Crystal record: NbTiN (P31m)

NbTiN was derived from NbVN (P31m; itself made from Nb2N by substitution) by replacing V by Ti.

How was it computed?
The geometry is from r2SCAN (our DFT code, 500 eV cutoff) under symmetry constraints. Single-point runs followed with the hybrid HSE06 (our DFT code). Values from PBEsol (our DFT code) and the machine-learned potential MACE-MPA-0 follow a separate relaxation.

Computing times, on virtual CPUs of a shared AMD EPYC server
Method | k-points | One run
r2SCAN (our DFT code) | 7×7×6 | 52 s on 1 CPU
PBEsol (our DFT code) | 7×7×6 | 33 s on 1 CPU
r2SCAN+rVV10 (VASP) | 7×7×6 | not given
TM (VASP) | 7×7×6 | not given
HSE06 (our DFT code) | 7×7×6 | 3.8 min on 4 CPUs
MACE-MPA-0 | n/a | under 1 s on 1 CPU
One run is the wall time to compute the 9-atom cell from scratch, at fixed geometry with those k-points, plus any analysis of its bands, orbitals and charges, which differs between methods.

HSE06 tends to make a metal's bands too wide and its moments too large, so a GGA is often nearer to measurement. The density of states is a broadened average over interpolated bands, and can be 20% or more from the value at the Fermi level itself.

Where are the atoms?
The crystal is trigonal (P31m). Its primitive cell in extended XYZ format, in Å:
9
Lattice="5.2382 0 0 -2.6191 4.5364 0 0 0 4.8471" pbc="T T T"
N 2.619 1.512 2.35
N 0 3.024 2.35
N 0 0 0.086
Ti -1.739 3.013 1.216
Ti 3.479 0 1.216
Ti 0.88 1.524 1.216
Nb -0.877 1.519 3.652
Nb 1.754 0 3.652
Nb 1.742 3.018 3.652

What does the calculation predict?
Property | Method and value
Formation energy (eV/atom) | r2SCAN gives −1.273, PBEsol gives −1.279, MACE-MPA-0 gives −1.144
Volume per atom (Å³) | r2SCAN gives 12.80, PBEsol gives 12.54, MACE-MPA-0 gives 13.06
Bulk modulus (GPa) | PBEsol gives 247, MACE-MPA-0 gives 237
Density of states at E_F (states/eV per atom) | r2SCAN gives 0.40, HSE06 gives 0.25, PBEsol gives 0.47
Shear modulus (GPa) | PBEsol gives 125, MACE-MPA-0 gives 97
Debye temperature from elasticity (K) | PBEsol gives 610, MACE-MPA-0 gives 545

It has no band gap in r2SCAN, and the states at the Fermi level are mainly Ti d and Nb d. It has none in HSE06 either.

What is known of its stability?
At 0 K, r2SCAN finds no imaginary vibration in a supercell of 108 atoms.